Tetragonal Hf4AuGa from first principles

This crystal was modelled from Hf4PdGa (I422) by replacing Pd by Au.

How was it computed?
The geometry is from r2SCAN (our DFT code, 500 eV cutoff) under symmetry constraints. Values from the hybrid HSE06 (our DFT code) follow a separate relaxation.

Computing times, on virtual CPUs of a shared AMD EPYC server
Method | k-points | One run
r2SCAN (our DFT code) | 9×9×9 | 1.8 min on 1 CPU
revTPSS (VASP) | 9×9×9 | not given
HISS (our DFT code) | 7×7×7 | 70 s on 8 CPUs
HSE06 (our DFT code) | 7×7×7 | 68 s on 8 CPUs
One run is the wall time to compute the 6-atom cell from scratch, at fixed geometry with those k-points, plus any analysis of its bands, orbitals and charges, which differs between methods.

The plasma energy is the unscreened one, from the bands' slopes on the Fermi surface, which was sampled on a fine grid of its own, and not on the k-mesh. It is not the plasmon's energy, which is shifted by transitions between bands. Among metals that have been measured, Drude fits to optical data mostly come within 10% of such values for simple and noble metals. They are up to about 40% lower for transition metals and their compounds, and lower still for strongly correlated ones. The mean over directions is a root mean square, and can be far from the value in any one direction: here the values in the basal plane and along c differ by a factor of up to 1.8. Spin-orbit coupling can matter with Au and Hf: in tests on metals with 5d elements, it lowered the plasma energy by 5% typically and 17% at most. The product ρλ of resistivity and mean free path follows from the Fermi surface alone, which was sampled on a fine grid of its own, and not on the k-mesh. It assumes one mean free path λ for all electrons, and gives neither ρ nor λ by itself. The smaller it is, the less resistivity a thin film's or wire's surfaces add. As a guide to real films it is rough: among metals that have been measured, fits to resistivity against thickness match it for some, and are larger for most, at times tenfold. The mean over directions is a harmonic one, and can be far from the value in any one direction: here the values in the basal plane and along c differ by a factor of up to 2.2. Spin-orbit coupling can matter with Au and Hf: in tests on W and Pt, it raised ρλ by 10 to 25%. HSE06 tends to make a metal's bands too wide and its moments too large, so a GGA is often nearer to measurement.

What does the calculation predict?
Method | Formation energy (eV/atom) | Volume per atom (Å³) | Drude plasma energy (mean over directions), in eV | Resistivity times mean free path, ρλ (mean over directions), in 10⁻¹⁶ Ω m²
r2SCAN | −0.381 | 20.07 | 3.32 | 12.4
HSE06 | −0.345 | 20.33 | n/a | n/a

It has no band gap in r2SCAN, and the states at the Fermi level are mainly Hf d. It has none in HISS or HSE06 either.

What is known of its stability?
At 0 K, PBEsol in our DFT code finds no imaginary vibration in a supercell of 48 atoms.

Where are the atoms?
The crystal is tetragonal (I422). Its primitive cell in fractional coordinates:
a, b, c = 5.452, 5.452, 5.452 Å; α, β, γ = 103.75°, 103.75°, 121.65°
Ga 0.5 0.5 0
Au 0 0 0
Hf 0.904 0.404 0.8079
Hf 0.404 0.596 0.5
Hf 0.596 0.096 0.1921
Hf 0.096 0.904 0.5